Relaxed structures: Ca2SiO4

In Ca2SiO4, one Ca atom in 10 was replaced by K, Pt or Au. All runs used one cell of 35 atoms, in which the atoms and the lattice relaxed.

K substituting for Ca in Ca2SiO4 (I4/mmm), 1 in 10, spin-polarized, relaxed in r2SCAN (VASP):
{"group": "I4", "cell": {"a": 8.004, "c": 11.79}, "sites": [["Ca", "2a", 0, 0, 0.4448], ["Ca", "8c", 0.0993, 0.299, 0.9478], ["Ca", "8c", 0.1022, 0.3013, 0.6532], ["K", "2a", 0, 0, 0.1463], ["O", "2a", 0, 0, 0.645], ["O", "2a", 0, 0, 0.9439], ["O", "4b", 0, 0.5, 0.3054], ["O", "8c", 0.0989, 0.799, 0.7986], ["O", "8c", 0.1014, 0.3127, 0.1471], ["O", "8c", 0.102, 0.7958, 0.3022], ["O", "8c", 0.1029, 0.2991, 0.4547], ["Si", "2a", 0, 0, 0.7972], ["Si", "8c", 0.0998, 0.3002, 0.2993]]}

K substituting for Ca in Ca2SiO4 (I4/mmm), 1 in 10, spin-polarized, relaxed in PBEsol (VASP):
{"group": "I4", "cell": {"a": 8.0, "c": 11.714}, "sites": [["Ca", "2a", 0, 0, 0.4451], ["Ca", "8c", 0.0993, 0.2986, 0.9479], ["Ca", "8c", 0.1017, 0.3016, 0.653], ["K", "2a", 0, 0, 0.1469], ["O", "2a", 0, 0, 0.6435], ["O", "2a", 0, 0, 0.9449], ["O", "4b", 0, 0.5, 0.3058], ["O", "8c", 0.0987, 0.799, 0.7983], ["O", "8c", 0.1011, 0.313, 0.146], ["O", "8c", 0.1022, 0.7955, 0.3025], ["O", "8c", 0.1033, 0.299, 0.4558], ["Si", "2a", 0, 0, 0.7968], ["Si", "8c", 0.0998, 0.3002, 0.2993]]}

Pt substituting for Ca in Ca2SiO4 (I4/mmm), 1 in 10, spin-polarized, relaxed in r2SCAN (VASP):
{"group": "I4", "cell": {"a": 7.938, "c": 11.806}, "sites": [["Ca", "2a", 0, 0, 0.4469], ["Ca", "8c", 0.097, 0.2957, 0.9465], ["Ca", "8c", 0.1083, 0.3032, 0.6544], ["O", "2a", 0, 0, 0.6413], ["O", "2a", 0, 0, 0.945], ["O", "4b", 0, 0.5, 0.295], ["O", "8c", 0.0944, 0.2852, 0.1476], ["O", "8c", 0.0986, 0.798, 0.7944], ["O", "8c", 0.1023, 0.7966, 0.3107], ["O", "8c", 0.1025, 0.3088, 0.4572], ["Pt", "2a", 0, 0, 0.1304], ["Si", "2a", 0, 0, 0.7917], ["Si", "8c", 0.098, 0.2972, 0.3029]]}

Pt substituting for Ca in Ca2SiO4 (I4/mmm), 1 in 10, spin-polarized, relaxed in PBEsol (VASP):
{"group": "I4", "cell": {"a": 7.94, "c": 11.728}, "sites": [["Ca", "2a", 0, 0, 0.4467], ["Ca", "8c", 0.096, 0.2943, 0.9468], ["Ca", "8c", 0.1109, 0.3037, 0.6542], ["O", "2a", 0, 0, 0.6391], ["O", "2a", 0, 0, 0.9447], ["O", "4b", 0, 0.5, 0.2931], ["O", "8c", 0.0933, 0.2818, 0.1472], ["O", "8c", 0.098, 0.7975, 0.793], ["O", "8c", 0.1029, 0.7959, 0.3129], ["O", "8c", 0.1032, 0.3114, 0.4583], ["Pt", "2a", 0, 0, 0.1302], ["Si", "2a", 0, 0, 0.7902], ["Si", "8c", 0.0978, 0.2974, 0.3033]]}

Au substituting for Ca in Ca2SiO4 (I4/mmm), 1 in 10, spin-polarized, relaxed in r2SCAN (VASP):
{"group": "I4", "cell": {"a": 7.968, "c": 11.751}, "sites": [["Au", "2a", 0, 0, 0.132], ["Ca", "2a", 0, 0, 0.4442], ["Ca", "8c", 0.099, 0.2987, 0.947], ["Ca", "8c", 0.1051, 0.3024, 0.654], ["O", "2a", 0, 0, 0.6421], ["O", "2a", 0, 0, 0.9551], ["O", "4b", 0, 0.5, 0.3022], ["O", "8c", 0.0979, 0.8013, 0.7998], ["O", "8c", 0.1016, 0.7977, 0.3027], ["O", "8c", 0.1017, 0.3064, 0.1473], ["O", "8c", 0.1021, 0.3012, 0.4557], ["Si", "2a", 0, 0, 0.7916], ["Si", "8c", 0.0992, 0.2991, 0.3012]]}

Au substituting for Ca in Ca2SiO4 (I4/mmm), 1 in 10, spin-polarized, relaxed in PBEsol (VASP):
{"group": "I4", "cell": {"a": 7.967, "c": 11.674}, "sites": [["Au", "2a", 0, 0, 0.1321], ["Ca", "2a", 0, 0, 0.4443], ["Ca", "8c", 0.0986, 0.2983, 0.9471], ["Ca", "8c", 0.1056, 0.3024, 0.6539], ["O", "2a", 0, 0, 0.641], ["O", "2a", 0, 0, 0.9539], ["O", "4b", 0, 0.5, 0.3021], ["O", "8c", 0.0979, 0.8008, 0.7993], ["O", "8c", 0.1013, 0.306, 0.1464], ["O", "8c", 0.1017, 0.7975, 0.3033], ["O", "8c", 0.1024, 0.3016, 0.4568], ["Si", "2a", 0, 0, 0.792], ["Si", "8c", 0.0992, 0.2991, 0.3013]]}
